Relaxed structures: La5Pb3

In La5Pb3, one Pb atom in 12 was replaced by Al or Sb. All runs used one cell of 32 atoms, in which the atoms and the lattice relaxed.

La5Pb3 (P63/mcm), relaxed in r2SCAN:
{"group": "P6_3/mcm", "cell": {"a": 9.592, "c": 7.134}, "sites": [["La", "4d", "1/3", "2/3", 0], ["La", "6g", 0, 0.2421, 0.25], ["Pb", "6g", 0, 0.3925, 0.75]]}

Al substituting for Pb in La5Pb3 (P63/mcm), 1 in 12, relaxed in r2SCAN:
{"group": "Amm2", "cell": {"a": 14.307, "b": 16.556, "c": 9.56}, "sites": [["Al", "2a", 0, 0, 0.3975], ["La", "2a", 0, 0, 0.7561], ["La", "2b", 0.5, 0, 0.7584], ["La", "4c", 0.2503, 0, 0.2416], ["La", "4d", 0, 0.1181, 0.1264], ["La", "4e", 0.5, 0.1206, 0.1212], ["La", "8f", 0.1231, 0.1613, 0.4967], ["La", "8f", 0.2488, 0.1217, 0.8787], ["La", "8f", 0.3749, 0.168, 0.5001], ["Pb", "2b", 0.5, 0, 0.3946], ["Pb", "4c", 0.2511, 0, 0.6065], ["Pb", "4d", 0, 0.1967, 0.8053], ["Pb", "4e", 0.5, 0.1964, 0.803], ["Pb", "8f", 0.2495, 0.1969, 0.1958]]}

Al substituting for Pb in La5Pb3 (P63/mcm), 1 in 12, relaxed in PBE:
{"group": "Amm2", "cell": {"a": 14.175, "b": 16.625, "c": 9.599}, "sites": [["Al", "2a", 0, 0, 0.3962], ["La", "2a", 0, 0, 0.7549], ["La", "2b", 0.5, 0, 0.7574], ["La", "4c", 0.2501, 0, 0.2429], ["La", "4d", 0, 0.1187, 0.1262], ["La", "4e", 0.5, 0.1211, 0.1222], ["La", "8f", 0.1231, 0.16, 0.497], ["La", "8f", 0.2487, 0.1222, 0.8783], ["La", "8f", 0.3746, 0.1685, 0.4995], ["Pb", "2b", 0.5, 0, 0.395], ["Pb", "4c", 0.2527, 0, 0.6075], ["Pb", "4d", 0, 0.197, 0.8057], ["Pb", "4e", 0.5, 0.1959, 0.803], ["Pb", "8f", 0.2486, 0.1969, 0.1955]]}

Sb substituting for Pb in La5Pb3 (P63/mcm), 1 in 12, relaxed in r2SCAN:
{"group": "Amm2", "cell": {"a": 14.169, "b": 16.614, "c": 9.598}, "sites": [["La", "2a", 0, 0, 0.243], ["La", "2b", 0.5, 0, 0.245], ["La", "4c", 0.251, 0, 0.7564], ["La", "4d", 0, 0.1207, 0.8791], ["La", "4e", 0.5, 0.1217, 0.8801], ["La", "8f", 0.1257, 0.1677, 0.5002], ["La", "8f", 0.2514, 0.1216, 0.1208], ["La", "8f", 0.3772, 0.1653, 0.4991], ["Pb", "2a", 0, 0, 0.6075], ["Pb", "4c", 0.2493, 0, 0.3912], ["Pb", "4d", 0, 0.1962, 0.1966], ["Pb", "4e", 0.5, 0.1957, 0.1949], ["Pb", "8f", 0.252, 0.1958, 0.8037], ["Sb", "2b", 0.5, 0, 0.6123]]}

Sb substituting for Pb in La5Pb3 (P63/mcm), 1 in 12, relaxed in PBE:
{"group": "Amm2", "cell": {"a": 14.063, "b": 16.675, "c": 9.639}, "sites": [["La", "2a", 0, 0, 0.7536], ["La", "2b", 0.5, 0, 0.7562], ["La", "4c", 0.2484, 0, 0.2451], ["La", "4d", 0, 0.1219, 0.1209], ["La", "4e", 0.5, 0.121, 0.1212], ["La", "8f", 0.1226, 0.1644, 0.5009], ["La", "8f", 0.2485, 0.122, 0.8789], ["La", "8f", 0.3746, 0.1681, 0.4993], ["Pb", "2b", 0.5, 0, 0.3927], ["Pb", "4c", 0.2515, 0, 0.609], ["Pb", "4d", 0, 0.1958, 0.8053], ["Pb", "4e", 0.5, 0.196, 0.8031], ["Pb", "8f", 0.2476, 0.1959, 0.1963], ["Sb", "2a", 0, 0, 0.3869]]}
